Relaxed structures: Ti2N

In Ti2N, one Ti atom in 16 was replaced by K or Sr. All runs used one cell of 24 atoms, in which the atoms and the lattice relaxed.

K substituting for Ti in Ti2N (P42/mnm), 1 in 16, relaxed in r2SCAN:
{"group": "Imm2", "cell": {"a": 6.937, "b": 12.233, "c": 7.239}, "sites": [["K", "2a", 0, 0, 0.2836], ["N", "2a", 0, 0, 0.9606], ["N", "2b", 0, 0.5, 0.9919], ["N", "4d", 0, 0.1379, 0.5216], ["N", "4d", 0, 0.2452, 0.0127], ["N", "4d", 0, 0.3773, 0.4986], ["Ti", "2a", 0, 0, 0.6867], ["Ti", "2b", 0, 0.5, 0.2912], ["Ti", "2b", 0, 0.5, 0.698], ["Ti", "4d", 0, 0.255, 0.308], ["Ti", "4d", 0, 0.2609, 0.7131], ["Ti", "8e", 0.2009, 0.3707, 0.0143], ["Ti", "8e", 0.2029, 0.1233, 0.9807]]}

K substituting for Ti in Ti2N (P42/mnm), 1 in 16, relaxed in PBEsol:
{"group": "Imm2", "cell": {"a": 6.888, "b": 12.161, "c": 7.177}, "sites": [["K", "2a", 0, 0, 0.7166], ["N", "2a", 0, 0, 0.039], ["N", "2b", 0, 0.5, 0.0064], ["N", "4d", 0, 0.1377, 0.4787], ["N", "4d", 0, 0.2461, 0.9886], ["N", "4d", 0, 0.3776, 0.501], ["Ti", "2a", 0, 0, 0.3134], ["Ti", "2b", 0, 0.5, 0.3006], ["Ti", "2b", 0, 0.5, 0.7084], ["Ti", "4d", 0, 0.2547, 0.6928], ["Ti", "4d", 0, 0.2612, 0.287], ["Ti", "8e", 0.2013, 0.371, 0.9864], ["Ti", "8e", 0.2026, 0.1237, 0.0184]]}

K substituting for Ti in Ti2N (P42/mnm), 1 in 16, relaxed in HSE06:
{"group": "Imm2", "cell": {"a": 6.897, "b": 12.157, "c": 7.211}, "sites": [["K", "2a", 0, 0, 0.2846], ["N", "2a", 0, 0, 0.9625], ["N", "2b", 0, 0.5, 0.9909], ["N", "4d", 0, 0.1379, 0.5213], ["N", "4d", 0, 0.2459, 0.0129], ["N", "4d", 0, 0.3772, 0.4983], ["Ti", "2a", 0, 0, 0.6876], ["Ti", "2b", 0, 0.5, 0.2923], ["Ti", "2b", 0, 0.5, 0.6955], ["Ti", "4d", 0, 0.2556, 0.3085], ["Ti", "4d", 0, 0.2603, 0.713], ["Ti", "8e", 0.2005, 0.3711, 0.0137], ["Ti", "8e", 0.2017, 0.1231, 0.981]]}

Sr substituting for Ti in Ti2N (P42/mnm), 1 in 16, relaxed in r2SCAN:
{"group": "Imm2", "cell": {"a": 6.952, "b": 12.26, "c": 7.252}, "sites": [["N", "2a", 0, 0, 0.0356], ["N", "2b", 0, 0.5, 0.0054], ["N", "4d", 0, 0.1373, 0.4806], ["N", "4d", 0, 0.2465, 0.9901], ["N", "4d", 0, 0.3774, 0.5006], ["Sr", "2a", 0, 0, 0.7143], ["Ti", "2a", 0, 0, 0.3085], ["Ti", "2b", 0, 0.5, 0.3012], ["Ti", "2b", 0, 0.5, 0.707], ["Ti", "4d", 0, 0.2552, 0.694], ["Ti", "4d", 0, 0.2598, 0.2887], ["Ti", "8e", 0.2003, 0.3711, 0.9843], ["Ti", "8e", 0.2032, 0.1246, 0.0207]]}

Sr substituting for Ti in Ti2N (P42/mnm), 1 in 16, relaxed in PBEsol:
{"group": "Imm2", "cell": {"a": 6.903, "b": 12.183, "c": 7.189}, "sites": [["N", "2a", 0, 0, 0.0359], ["N", "2b", 0, 0.5, 0.0039], ["N", "4d", 0, 0.1372, 0.4806], ["N", "4d", 0, 0.2471, 0.991], ["N", "4d", 0, 0.3776, 0.5003], ["Sr", "2a", 0, 0, 0.7147], ["Ti", "2a", 0, 0, 0.3092], ["Ti", "2b", 0, 0.5, 0.3001], ["Ti", "2b", 0, 0.5, 0.7066], ["Ti", "4d", 0, 0.2548, 0.6945], ["Ti", "4d", 0, 0.2602, 0.2887], ["Ti", "8e", 0.2006, 0.3714, 0.985], ["Ti", "8e", 0.2029, 0.125, 0.0199]]}

Sr substituting for Ti in Ti2N (P42/mnm), 1 in 16, relaxed in HSE06:
{"group": "Imm2", "cell": {"a": 6.913, "b": 12.179, "c": 7.221}, "sites": [["N", "2a", 0, 0, 0.0347], ["N", "2b", 0, 0.5, 0.0067], ["N", "4d", 0, 0.1373, 0.4802], ["N", "4d", 0, 0.2469, 0.9898], ["N", "4d", 0, 0.3772, 0.5011], ["Sr", "2a", 0, 0, 0.7139], ["Ti", "2a", 0, 0, 0.3083], ["Ti", "2b", 0, 0.5, 0.3037], ["Ti", "2b", 0, 0.5, 0.7063], ["Ti", "4d", 0, 0.2556, 0.6935], ["Ti", "4d", 0, 0.2594, 0.2888], ["Ti", "8e", 0.1998, 0.3714, 0.9845], ["Ti", "8e", 0.2024, 0.1243, 0.0204]]}
